Relaxed structures: HfCo6Ge6

Biaxial strain was applied to HfCo6Ge6 in the (0001) plane. Positive strain is tensile. Indices refer to the conventional cell of the ordered crystal (P6/mmm). The atoms and the rest of the lattice relaxed, so that the only stress is the imposed one.

HfCo6Ge6 (P6/mmm), -2.4% biaxial strain in the (0001) plane, relaxed in PBEsol (VASP):
{"group": "P6/mmm", "cell": {"a": 4.86, "c": 7.783}, "sites": [["Co", "6i", 0, 0.5, 0.2491], ["Ge", "2c", "1/3", "2/3", 0], ["Ge", "2d", "1/3", "2/3", 0.5], ["Ge", "2e", 0, 0, 0.3396], ["Hf", "1a", 0, 0, 0]]}

HfCo6Ge6 (P6/mmm), -1.2% biaxial strain in the (0001) plane, relaxed in PBEsol (VASP):
{"group": "P6/mmm", "cell": {"a": 4.919, "c": 7.734}, "sites": [["Co", "6i", 0, 0.5, 0.2492], ["Ge", "2c", "1/3", "2/3", 0], ["Ge", "2d", "1/3", "2/3", 0.5], ["Ge", "2e", 0, 0, 0.3397], ["Hf", "1a", 0, 0, 0]]}

HfCo6Ge6 (P6/mmm), +1.2% biaxial strain in the (0001) plane, relaxed in PBEsol (VASP):
{"group": "P6/mmm", "cell": {"a": 5.039, "c": 7.637}, "sites": [["Co", "6i", 0, 0.5, 0.2493], ["Ge", "2c", "1/3", "2/3", 0], ["Ge", "2d", "1/3", "2/3", 0.5], ["Ge", "2e", 0, 0, 0.3396], ["Hf", "1a", 0, 0, 0]]}

HfCo6Ge6 (P6/mmm), +2.4% biaxial strain in the (0001) plane, relaxed in PBEsol (VASP):
{"group": "P6/mmm", "cell": {"a": 5.099, "c": 7.587}, "sites": [["Co", "6i", 0, 0.5, 0.2492], ["Ge", "2c", "1/3", "2/3", 0], ["Ge", "2d", "1/3", "2/3", 0.5], ["Ge", "2e", 0, 0, 0.3395], ["Hf", "1a", 0, 0, 0]]}

HfCo6Ge6 (P6/mmm), +2.4% biaxial strain in the (0001) plane, other dimensions held, relaxed in PBEsol (VASP):
{"group": "P6/mmm", "cell": {"a": 5.099, "c": 7.685}, "sites": [["Co", "6i", 0, 0.5, 0.2493], ["Ge", "2c", "1/3", "2/3", 0], ["Ge", "2d", "1/3", "2/3", 0.5], ["Ge", "2e", 0, 0, 0.3392], ["Hf", "1a", 0, 0, 0]]}
